Monoclinic In2GaB2AlAs6 from first principles

This crystal was modelled from In2Ga3AlAs6 (Cm; itself made from GaAs by substitution) by replacing 66.7% of the Ga by B in an ordered pattern.

The geometry is from PBEsol (Quantum ESPRESSO, 50 Ry cutoff) under symmetry constraints. Single-point runs followed with r2SCAN (GPAW). Values from the machine-learned potential PET-MAD-S 1.6 follow a separate relaxation.

Computing times, on virtual CPUs of a shared server
Method | k-points | One run
PBEsol (Quantum ESPRESSO) | 7×7×3 | 5.5 min on 8 CPUs
r2SCAN (GPAW) | 7×7×3 | not given
PET-MAD-S 1.6 | n/a | under 1 s on 1 CPU
One run is the wall time to compute the 12-atom cell from scratch, at fixed geometry with those k-points, plus any analysis of its bands, orbitals and charges, which differs between methods.

The crystal is monoclinic (Cm). Its primitive cell in fractional coordinates:
a, b, c = 6.746, 6.746, 11.24 Å; α, β, γ = 114.66°, 114.66°, 33.03°
Al 0.9926 0.9926 0.5011
B 0.3312 0.3312 0.6644
B 0.3345 0.3345 0.1611
Ga 0.671 0.671 0.8309
As 0.4789 0.4789 0.6308
As 0.8402 0.8402 0.2658
As 0.4813 0.4813 0.1337
As 0.1915 0.1915 0.9756
As 0.8268 0.8268 0.7602
As 0.1801 0.1801 0.4941
In 0.9971 0.9971 0.9922
In 0.6748 0.6748 0.34

Property | Method and value
Band gap (eV) | PBEsol gives 0.15, r2SCAN gives 0.45
Formation energy (eV/atom) | PBEsol gives −0.038, PET-MAD-S 1.6 gives −0.165
Volume per atom (Å³) | PBEsol gives 20.92, PET-MAD-S 1.6 gives 21.02
Bulk modulus (GPa) | PET-MAD-S 1.6 gives 75
Harmonic-mean electron mass (m_e) | r2SCAN gives 0.308
Harmonic-mean hole mass (m_e) | r2SCAN gives 0.14

At 0 K, PET-MAD-S 1.6 finds no imaginary vibration in a supercell of 48 atoms. Its PBEsol energy of mixing from In2Ga3AlAs6 and In2B3AlAs6 in the Cm structure is −10 meV/atom.